Relaxed structures: TaO2

In TaO2 at 6 GPa, every Ta atom was replaced by Ti, V, Nb or Ru. Each began in the structure of TaO2, and the atoms and the lattice relaxed at 6 GPa within its symmetry.

TaO2 (Fm-3m), at 6 GPa, relaxed in PBE (VASP):
{"group": "Fm-3m", "cell": {"a": 4.973}, "sites": [["O", "8c", 0.25, 0.25, 0.25], ["Ta", "4a", 0, 0, 0]]}

TaO2 (Fm-3m), at 6 GPa, relaxed in LAK (VASP):
{"group": "Fm-3m", "cell": {"a": 4.991}, "sites": [["O", "8c", 0.25, 0.25, 0.25], ["Ta", "4a", 0, 0, 0]]}

TiO2 (Fm-3m), at 6 GPa, relaxed in PBEsol (GPAW):
{"group": "Fm-3m", "cell": {"a": 4.752}, "sites": [["O", "8c", 0.25, 0.25, 0.25], ["Ti", "4a", 0, 0, 0]]}

TiO2 (Fm-3m), at 6 GPa, relaxed in LAK (VASP):
{"group": "Fm-3m", "cell": {"a": 4.805}, "sites": [["O", "8c", 0.25, 0.25, 0.25], ["Ti", "4a", 0, 0, 0]]}

VO2 (Fm-3m), at 6 GPa, spin-polarized, relaxed in PBEsol (GPAW):
{"group": "Fm-3m", "cell": {"a": 4.68}, "sites": [["O", "8c", 0.25, 0.25, 0.25], ["V", "4a", 0, 0, 0]]}

VO2 (Fm-3m), at 6 GPa, spin-polarized, relaxed in PBE (VASP):
{"group": "Fm-3m", "cell": {"a": 4.722}, "sites": [["O", "8c", 0.25, 0.25, 0.25], ["V", "4a", 0, 0, 0]]}

VO2 (Fm-3m), at 6 GPa, spin-polarized, relaxed in LAK (VASP):
{"group": "Fm-3m", "cell": {"a": 4.725}, "sites": [["O", "8c", 0.25, 0.25, 0.25], ["V", "4a", 0, 0, 0]]}

NbO2 (Fm-3m), at 6 GPa, relaxed in PBEsol (GPAW):
{"group": "Fm-3m", "cell": {"a": 4.903}, "sites": [["Nb", "4a", 0, 0, 0], ["O", "8c", 0.25, 0.25, 0.25]]}

NbO2 (Fm-3m), at 6 GPa, relaxed in PBE (VASP):
{"group": "Fm-3m", "cell": {"a": 5.0}, "sites": [["Nb", "4a", 0, 0, 0], ["O", "8c", 0.25, 0.25, 0.25]]}

NbO2 (Fm-3m), at 6 GPa, relaxed in LAK (VASP):
{"group": "Fm-3m", "cell": {"a": 4.99}, "sites": [["Nb", "4a", 0, 0, 0], ["O", "8c", 0.25, 0.25, 0.25]]}

RuO2 (Fm-3m), at 6 GPa, relaxed in PBEsol (GPAW):
{"group": "Fm-3m", "cell": {"a": 4.741}, "sites": [["O", "8c", 0.25, 0.25, 0.25], ["Ru", "4a", 0, 0, 0]]}

RuO2 (Fm-3m), at 6 GPa, relaxed in PBE (VASP):
{"group": "Fm-3m", "cell": {"a": 4.797}, "sites": [["O", "8c", 0.25, 0.25, 0.25], ["Ru", "4a", 0, 0, 0]]}

RuO2 (Fm-3m), at 6 GPa, relaxed in LAK (VASP):
{"group": "Fm-3m", "cell": {"a": 4.838}, "sites": [["O", "8c", 0.25, 0.25, 0.25], ["Ru", "4a", 0, 0, 0]]}
